Computed properties of LiRhPdBi (F-43m)

The starting structure is that of LiPd2Sn (Fm-3m), with half of the Pd replaced by Rh and Sn replaced by Bi in one ordered arrangement.

We optimised the atoms and lattice with plane-wave PBEsol in GPAW, keeping the symmetry. For comparison we relaxed it with the machine-learned potential PET-OMAD-S and PBE (VASP).

Computing times, on virtual CPUs of a shared server
Method | k-points | One run
PBEsol (GPAW) | 10×10×10 | 81 s on 2 CPUs
PBE (VASP) | 10×10×10 | not given
r2SCAN+rVV10 (VASP) | 10×10×10 | not given
PET-OMAD-S | n/a | under 1 s on 1 CPU
One run is the wall time to compute the 4-atom cell from scratch, at fixed geometry with those k-points, plus any analysis of its bands, orbitals and charges, which differs between methods.

A machine-learned potential finds that this structure, once disturbed, distorts and gains at least 29 meV per atom. The density of states is a broadened average over interpolated bands, and can be 20% or more from the value at the Fermi level itself. The Fermi velocity is from interpolated bands, which at times puts it 10 to 20% too low.

The crystal is cubic (F-43m). Its primitive cell in POSCAR format:
LiRhPdBi
1.0
0 3.1828 3.1828
3.1828 0 3.1828
3.1828 3.1828 0
Li Rh Pd Bi
1 1 1 1
Direct
0.5 0.5 0.5
0.25 0.25 0.25
0.75 0.75 0.75
0 0 0

Property | PBEsol | PET-OMAD-S | PBE
Formation energy (eV/atom) | −0.302 | −0.316 | −0.293
Volume per atom (Å³) | 16.12 | 16.00 | 16.80
Density of states at E_F (states/eV per atom) | 0.72 | n/a | 0.79
Mean Fermi velocity (10⁵ m/s) | 4.3 | n/a | 3.8

It has no band gap in PBEsol, and the states at the Fermi level are mainly Rh d and Pd d.

At 0 K, PET-OMAD-S finds it unstable against strain.